Relaxed structures: CdHg5S2Se4

In CdHg5S2Se4, every Hg atom was replaced by Mg, Zn or Pb. Each began in the structure of CdHg5S2Se4, and the atoms and the lattice relaxed within its symmetry.

CdHg5S2Se4 (P1), relaxed in HISS+SOC:
12
Lattice="-3.6895 0.0031 6.3861 -3.6901 0.0042 -6.387 2.4551 -6.9577 0.0002" pbc="T T T"
Cd -2.462 -3.466 -5.393
Hg -3.685 -0.075 -3.277
Se -1.266 -4.396 -3.222
Hg -2.54 -3.569 -1.062
Se -2.484 -0.923 -1.078
S -4.946 -4.397 -1.039
S -6.175 -0.919 1.037
Se -1.25 -4.401 1.078
Hg -3.773 -0.084 1.065
Se -2.493 -0.92 3.221
Hg -2.456 -3.561 3.274
Hg -1.241 -6.946 5.39

Mg5CdS2Se4 (P1), relaxed in HISS+SOC:
12
Lattice="-3.5948 0.004 6.2284 -3.5899 -0.0007 -6.2261 2.3867 -6.7794 -0.004" pbc="T T T"
Cd -2.402 -3.392 -5.253
Mg -3.578 -0.086 -3.184
Se -1.205 -4.306 -3.089
S -4.792 -4.308 -1.067
Mg -2.495 -3.463 -1.042
Se -2.412 -0.899 -1.042
Se -1.282 -4.308 1.045
S -6.017 -0.837 1.014
Mg -3.68 -0.092 1.041
Se -2.421 -0.898 3.136
Mg -2.386 -3.459 3.194
Mg -1.202 -6.771 5.243

Zn5CdS2Se4 (P1), relaxed in HISS+SOC:
12
Lattice="-3.4604 0.0073 5.9912 -3.4463 -0.0016 -5.9835 2.2966 -6.5294 -0.0081" pbc="T T T"
Cd -2.293 -3.26 -5.056
Zn -3.44 -0.075 -3.032
Se -1.123 -4.164 -2.903
S -4.571 -4.171 -1.09
Zn -2.395 -3.338 -0.997
Se -2.319 -0.878 -0.988
Se -1.287 -4.168 1.006
S -5.8 -0.73 0.986
Zn -3.546 -0.08 1.002
Se -2.328 -0.876 3.005
Zn -2.293 -3.333 3.061
Zn -1.155 -6.521 5.014

CdPb5S2Se4 (P1), relaxed in HISS+SOC:
12
Lattice="-3.0498 0.9241 5.2779 -6.211 -0.4983 -7.0919 3.48 -6.472 -0.1631" pbc="T T T"
Cd -4.248 -3.651 -6.127
Se -2.227 -4.046 -4.34
Pb -5.634 -0.473 -3.789
S -6.067 -3.592 -2.956
Se -3.197 -0.629 -2.028
Pb -3.486 -3.48 -1.821
S -7.332 -0.123 -0.837
Pb -0.445 -0.426 -0.644
Se -0.604 -3.55 0.128
Pb -4.591 0.007 0.446
Se -2.152 -0.156 2.109
Pb -2.151 -2.993 2.483

CdPb5S2Se4 (P1), held on the lattice of CdHg5S2Se4, relaxed in HISS+SOC:
12
Lattice="-3.6891 0.0029 6.3796 -3.6903 0.0071 -6.3808 2.4575 -6.9533 0.002" pbc="T T T"
Cd -2.161 -3.336 -4.851
Pb -3.745 -0.261 -4.082
Se -0.669 -4.688 -3.2
Se -3.074 -1.853 -1.949
Pb -2.794 -4.547 -1.155
Pb -0.638 -0.597 -0.857
S -5.419 -0.991 0.629
Pb -0.865 -6.364 0.837
Se -1.166 -3.488 1.415
Se -0.321 -6.724 3.451
Pb -2.261 -2.92 3.919
S -1.809 -4.816 5.849
